Relaxed structures: IrCo3

In IrCo3, every Ir atom was replaced by Rh or Pd. Each began in the structure of IrCo3, and the atoms and the lattice relaxed within its symmetry.

IrCo3 (P-6m2), spin-polarized, relaxed in PBE (VASP):
{"group": "P-6m2", "cell": {"a": 2.616, "c": 8.174}, "sites": [["Co", "1e", "2/3", "1/3", 0], ["Co", "2h", "1/3", "2/3", 0.2387], ["Ir", "1f", "2/3", "1/3", 0.5]]}

IrCo3 (P-6m2), spin-polarized, relaxed in SCAN (VASP):
{"group": "P-6m2", "cell": {"a": 2.572, "c": 8.085}, "sites": [["Co", "1e", "2/3", "1/3", 0], ["Co", "2h", "1/3", "2/3", 0.2397], ["Ir", "1f", "2/3", "1/3", 0.5]]}

RhCo3 (P-6m2), spin-polarized, relaxed in PBE (VASP):
{"group": "P-6m2", "cell": {"a": 2.592, "c": 8.187}, "sites": [["Co", "1e", "2/3", "1/3", 0], ["Co", "2h", "1/3", "2/3", 0.2396], ["Rh", "1f", "2/3", "1/3", 0.5]]}

RhCo3 (P-6m2), spin-polarized, relaxed in SCAN (VASP):
{"group": "P-6m2", "cell": {"a": 2.566, "c": 8.086}, "sites": [["Co", "1e", "2/3", "1/3", 0], ["Co", "2h", "1/3", "2/3", 0.2399], ["Rh", "1f", "2/3", "1/3", 0.5]]}

PdCo3 (P-6m2), spin-polarized, relaxed in SCAN (VASP):
{"group": "P-6m2", "cell": {"a": 2.585, "c": 8.162}, "sites": [["Co", "1e", "2/3", "1/3", 0], ["Co", "2h", "1/3", "2/3", 0.2329], ["Pd", "1f", "2/3", "1/3", 0.5]]}
